Relaxed structures: GeSb2Se2Te2

In GeSb2Se2Te2, every Sb atom was replaced by Sc or Bi. Each began in the structure of GeSb2Se2Te2, and the atoms and the lattice relaxed within its symmetry.

GeSc2Se2Te2 (R3m), relaxed in rev-vdW-DF2 (VASP):
{"group": "R3m", "cell": {"a": 3.966, "c": 41.812}, "sites": [["Ge", "3a", 0, 0, 0.4302], ["Sc", "3a", 0, 0, 0.0006], ["Sc", "3a", 0, 0, 0.5733], ["Se", "3a", 0, 0, 0.6986], ["Se", "3a", 0, 0, 0.876], ["Te", "3a", 0, 0, 0.1339], ["Te", "3a", 0, 0, 0.2873]]}

GeBi2Se2Te2 (R3m), relaxed in rev-vdW-DF2 (VASP):
{"group": "R3m", "cell": {"a": 4.236, "c": 40.409}, "sites": [["Bi", "3a", 0, 0, 0.0067], ["Bi", "3a", 0, 0, 0.5679], ["Ge", "3a", 0, 0, 0.4296], ["Se", "3a", 0, 0, 0.7122], ["Se", "3a", 0, 0, 0.8633], ["Te", "3a", 0, 0, 0.1319], ["Te", "3a", 0, 0, 0.2883]]}
